Relaxed structures: Li2MgZrO4

Films of Li2MgZrO4 with (100) faces were cut to different thicknesses. Each has the bulk's composition, and bare surfaces. The in-plane lattice was held at the bulk's, and all atoms relaxed.

Li2MgZrO4 (I-4m2), relaxed in r2SCAN+D3(BJ)-ATM:
{"group": "I-4m2", "cell": {"a": 4.202, "c": 8.881}, "sites": [["Li", "2b", 0, 0, 0.5], ["Li", "2c", 0, 0.5, 0.25], ["Mg", "2d", 0, 0.5, 0.75], ["O", "4e", 0, 0, 0.233], ["O", "4f", 0, 0.5, 0.513], ["Zr", "2a", 0, 0, 0]]}

The (100) surface of Li2MgZrO4 (I-4m2), 4.2 Å film, relaxed in r2SCAN:
16
Lattice="8.9543 0 0 0 4.2086 0 0 0 15.1008" pbc="T T F"
O 4.351 0 6.354
O 2.469 2.104 6.397
Li 8.657 2.104 6.406
Mg 2.222 0 6.525
O 6.612 2.104 6.509
O 0.105 0 6.586
Li 6.85 0 6.614
Zr 4.552 2.104 6.566
Zr 0.075 0 8.534
Li 2.373 2.104 8.487
O 4.582 2.104 8.515
O 2.135 0 8.592
Mg 6.699 2.104 8.576
Li 4.18 0 8.694
O 6.946 0 8.703
O 8.828 2.104 8.746

The (100) surface of Li2MgZrO4 (I-4m2), 4.2 Å film, relaxed in PBEsol:
16
Lattice="8.933 0 0 0 4.2015 0 0 0 15.1008" pbc="T T F"
O 4.359 0 6.378
O 2.47 2.101 6.385
Li 8.635 2.101 6.418
Mg 2.223 0 6.515
O 6.594 2.101 6.512
O 0.101 0 6.57
Li 6.806 0 6.62
Zr 4.544 2.101 6.588
Zr 0.078 0 8.513
Li 2.339 2.101 8.481
O 4.567 2.101 8.531
O 2.128 0 8.588
Mg 6.69 2.101 8.586
Li 4.168 0 8.682
O 6.937 0 8.716
O 8.826 2.101 8.723

The (100) surface of Li2MgZrO4 (I-4m2), 4.2 Å film, relaxed in r2SCAN+D3(BJ)-ATM:
16
Lattice="8.8802 0 0 0 4.202 0 0 0 15.1008" pbc="T T F"
O 4.311 0 6.329
O 2.423 2.101 6.393
Li 8.614 2.101 6.415
Mg 2.192 0 6.527
Zr 4.51 2.101 6.547
O 6.566 2.101 6.506
O 0.091 0 6.603
Li 6.812 0 6.609
Li 2.372 2.101 8.492
O 4.531 2.101 8.497
Zr 0.07 0 8.554
O 2.126 0 8.595
Mg 6.633 2.101 8.574
Li 4.174 0 8.686
O 6.863 0 8.707
O 8.751 2.101 8.772

The (100) surface of Li2MgZrO4 (I-4m2), 6.3 Å film, relaxed in r2SCAN:
24
Lattice="8.9543 0 0 0 4.2086 0 0 0 17.2015" pbc="T T F"
O 4.236 0 6.429
Li 0.229 2.104 6.438
O 2.372 2.104 6.378
O 0.145 0 6.531
Mg 2.145 0 6.535
Li 7.021 0 6.529
O 6.437 2.104 6.515
Zr 4.468 2.104 6.563
Zr 0.004 0 8.601
O 2.152 0 8.601
Li 4.134 0 8.601
O 6.899 0 8.601
Li 2.135 2.104 8.601
O 4.47 2.104 8.601
Mg 6.759 2.104 8.601
O 8.882 2.104 8.601
Zr 4.468 2.104 10.639
O 0.145 0 10.671
Mg 2.145 0 10.666
Li 7.021 0 10.673
O 6.437 2.104 10.686
O 4.236 0 10.772
Li 0.229 2.104 10.764
O 2.372 2.104 10.823

The (100) surface of Li2MgZrO4 (I-4m2), 6.3 Å film, relaxed in PBEsol:
24
Lattice="8.933 0 0 0 4.2015 0 0 0 17.2015" pbc="T T F"
O 4.238 0 6.431
O 2.369 2.101 6.37
O 0.139 0 6.534
Mg 2.141 0 6.531
Li 6.994 0 6.536
Li 0.219 2.101 6.451
O 6.423 2.101 6.515
Zr 4.456 2.101 6.572
Zr 0.008 0 8.601
O 2.148 0 8.601
Li 4.135 0 8.601
O 6.883 0 8.601
Li 2.129 2.101 8.601
O 4.453 2.101 8.601
Mg 6.747 2.101 8.601
O 8.871 2.101 8.601
Zr 4.456 2.101 10.629
O 0.139 0 10.667
Mg 2.141 0 10.67
Li 6.994 0 10.665
O 6.423 2.101 10.687
O 4.238 0 10.771
Li 0.219 2.101 10.751
O 2.369 2.101 10.832

The (100) surface of Li2MgZrO4 (I-4m2), 6.3 Å film, relaxed in r2SCAN+D3(BJ)-ATM:
24
Lattice="8.8802 0 0 0 4.202 0 0 0 17.2015" pbc="T T F"
O 4.216 0 6.422
Li 0.188 2.101 6.441
O 2.35 2.101 6.38
O 0.131 0 6.532
Mg 2.126 0 6.536
Li 6.956 0 6.527
O 6.409 2.101 6.509
Zr 4.44 2.101 6.561
Zr 0 0 8.601
O 2.143 0 8.601
Li 4.137 0 8.601
O 6.819 0 8.601
Li 2.119 2.101 8.601
O 4.448 2.101 8.601
Mg 6.699 2.101 8.601
O 8.807 2.101 8.601
Zr 4.44 2.101 10.641
O 0.131 0 10.669
Mg 2.126 0 10.665
Li 6.956 0 10.675
O 6.409 2.101 10.692
O 4.216 0 10.78
Li 0.188 2.101 10.76
O 2.35 2.101 10.821

The (100) surface of Li2MgZrO4 (I-4m2), 8.4 Å film, relaxed in r2SCAN:
32
Lattice="8.9543 0 0 0 4.2086 0 0 0 19.3023" pbc="T T F"
Li 8.677 2.104 6.348
O 4.366 0 6.425
O 2.499 2.104 6.354
O 0.136 0 6.507
Mg 2.213 0 6.52
O 6.582 2.104 6.484
Li 6.826 0 6.565
Zr 4.546 2.104 6.577
Zr 0.023 0 8.488
O 2.127 0 8.597
Li 4.309 0 8.639
O 6.912 0 8.601
Li 2.237 2.104 8.65
O 4.599 2.104 8.563
Mg 6.736 2.104 8.626
O 8.846 2.104 8.641
O 0.122 0 10.739
Mg 2.258 0 10.677
O 4.369 0 10.661
Li 6.714 0 10.652
O 2.435 2.104 10.701
O 6.604 2.104 10.705
Li 8.786 2.104 10.663
Zr 4.5 2.104 10.814
Zr 0.069 0 12.725
Li 2.349 2.104 12.737
O 2.105 0 12.818
O 4.614 2.104 12.795
Mg 6.69 2.104 12.782
O 6.976 0 12.948
O 8.844 2.104 12.877
Li 4.199 0 12.954

The (100) surface of Li2MgZrO4 (I-4m2), 8.4 Å film, relaxed in PBEsol:
32
Lattice="8.933 0 0 0 4.2015 0 0 0 19.3023" pbc="T T F"
O 2.497 2.101 6.344
O 4.372 0 6.435
Li 8.65 2.101 6.362
O 0.131 0 6.506
Mg 2.21 0 6.517
O 6.564 2.101 6.486
Li 6.785 0 6.57
Zr 4.536 2.101 6.592
Zr 0.021 0 8.482
O 2.117 0 8.595
Li 4.325 0 8.642
O 6.891 0 8.604
Li 2.232 2.101 8.646
O 4.581 2.101 8.572
Mg 6.719 2.101 8.63
O 8.832 2.101 8.635
O 0.114 0 10.73
Mg 2.253 0 10.672
O 4.365 0 10.667
Li 6.699 0 10.656
O 2.425 2.101 10.698
O 6.584 2.101 10.707
Li 8.791 2.101 10.66
Zr 4.488 2.101 10.821
Zr 0.069 0 12.711
Li 2.319 2.101 12.732
O 2.098 0 12.816
O 4.597 2.101 12.797
Mg 6.676 2.101 12.786
Li 4.184 0 12.94
O 8.838 2.101 12.868
O 6.964 0 12.958

The (100) surface of Li2MgZrO4 (I-4m2), 8.4 Å film, relaxed in r2SCAN+D3(BJ)-ATM:
32
Lattice="8.8802 0 0 0 4.202 0 0 0 19.3023" pbc="T T F"
O 4.327 0 6.414
O 2.456 2.101 6.354
Li 8.626 2.101 6.358
O 0.119 0 6.514
Mg 2.186 0 6.52
O 6.537 2.101 6.487
Li 6.79 0 6.56
Zr 4.506 2.101 6.573
Zr 0.018 0 8.496
O 2.115 0 8.596
Li 4.303 0 8.638
O 6.833 0 8.606
Li 2.218 2.101 8.647
O 4.553 2.101 8.56
Mg 6.677 2.101 8.629
O 8.777 2.101 8.646
O 0.112 0 10.742
Mg 2.237 0 10.673
O 4.337 0 10.656
Li 6.659 0 10.655
O 2.393 2.101 10.697
O 6.555 2.101 10.706
Li 8.743 2.101 10.664
Zr 4.458 2.101 10.806
Zr 0.066 0 12.73
Li 2.35 2.101 12.743
O 2.097 0 12.815
O 4.559 2.101 12.789
Mg 6.626 2.101 12.782
Li 4.186 0 12.944
O 6.896 0 12.948
O 8.767 2.101 12.888

The (100) surface of Li2MgZrO4 (I-4m2), 10.5 Å film, relaxed in r2SCAN:
40
Lattice="8.9543 0 0 0 4.2086 0 0 0 21.403" pbc="T T F"
O 4.34 0 6.43
O 2.486 2.104 6.35
Li 8.746 2.104 6.403
O 0.126 0 6.529
Mg 2.177 0 6.513
O 6.562 2.104 6.511
Li 6.91 0 6.578
Zr 4.539 2.104 6.565
Zr 0.023 0 8.551
O 2.151 0 8.582
Li 4.195 0 8.598
O 6.916 0 8.619
Li 2.184 2.104 8.583
O 4.555 2.104 8.576
Mg 6.757 2.104 8.642
O 8.871 2.104 8.631
O 0.181 0 10.702
Mg 2.216 0 10.702
O 4.305 0 10.702
Li 6.798 0 10.702
Li 0.225 2.104 10.702
O 2.382 2.104 10.702
Zr 4.457 2.104 10.702
O 6.491 2.104 10.702
O 2.151 0 12.821
Li 4.195 0 12.805
O 6.916 0 12.784
Li 2.184 2.104 12.82
O 4.555 2.104 12.827
Mg 6.757 2.104 12.761
O 8.871 2.104 12.772
Zr 0.023 0 12.852
Li 6.91 0 14.825
Zr 4.539 2.104 14.838
O 0.126 0 14.874
Mg 2.177 0 14.89
O 6.562 2.104 14.892
O 4.34 0 14.973
Li 8.746 2.104 15
O 2.486 2.104 15.053

The (100) surface of Li2MgZrO4 (I-4m2), 10.5 Å film, relaxed in PBEsol:
40
Lattice="8.933 0 0 0 4.2015 0 0 0 21.403" pbc="T T F"
O 2.484 2.101 6.342
O 4.342 0 6.439
Li 8.721 2.101 6.419
O 0.121 0 6.533
Mg 2.174 0 6.512
O 6.545 2.101 6.512
Li 6.879 0 6.584
Zr 4.529 2.101 6.579
Zr 0.025 0 8.551
O 2.144 0 8.585
Li 4.198 0 8.602
O 6.899 0 8.621
Li 2.176 2.101 8.588
O 4.538 2.101 8.583
Mg 6.743 2.101 8.643
O 8.858 2.101 8.629
O 0.168 0 10.702
Mg 2.208 0 10.702
O 4.304 0 10.702
Li 6.788 0 10.702
Li 0.205 2.101 10.702
O 2.378 2.101 10.702
Zr 4.446 2.101 10.702
O 6.478 2.101 10.702
O 2.144 0 12.818
Li 4.198 0 12.801
O 6.899 0 12.782
Li 2.176 2.101 12.815
O 4.538 2.101 12.82
Mg 6.743 2.101 12.76
O 8.858 2.101 12.774
Zr 0.025 0 12.852
Li 6.879 0 14.819
Zr 4.529 2.101 14.824
O 0.121 0 14.87
Mg 2.174 0 14.891
O 6.545 2.101 14.891
O 4.342 0 14.964
Li 8.721 2.101 14.984
O 2.484 2.101 15.061

The (100) surface of Li2MgZrO4 (I-4m2), 10.5 Å film, relaxed in r2SCAN+D3(BJ)-ATM:
40
Lattice="8.8802 0 0 0 4.202 0 0 0 21.403" pbc="T T F"
O 4.306 0 6.423
O 2.447 2.101 6.355
Li 8.688 2.101 6.409
O 0.115 0 6.534
Mg 2.156 0 6.519
O 6.518 2.101 6.511
Li 6.86 0 6.573
Zr 4.5 2.101 6.565
Zr 0.019 0 8.555
O 2.14 0 8.588
Li 4.195 0 8.604
O 6.837 0 8.619
Li 2.166 2.101 8.594
O 4.517 2.101 8.577
Mg 6.698 2.101 8.641
O 8.799 2.101 8.635
O 0.163 0 10.702
Mg 2.196 0 10.702
O 4.282 0 10.702
Li 6.739 0 10.702
Li 0.19 2.101 10.702
O 2.355 2.101 10.702
Zr 4.423 2.101 10.702
O 6.456 2.101 10.702
Zr 0.019 0 12.848
O 2.14 0 12.815
Li 4.195 0 12.799
O 6.837 0 12.784
Li 2.166 2.101 12.809
O 4.517 2.101 12.827
Mg 6.698 2.101 12.762
O 8.799 2.101 12.768
Li 6.86 0 14.83
Zr 4.5 2.101 14.838
O 0.115 0 14.869
Mg 2.156 0 14.884
O 6.518 2.101 14.892
O 4.306 0 14.98
O 2.447 2.101 15.048
Li 8.688 2.101 14.994
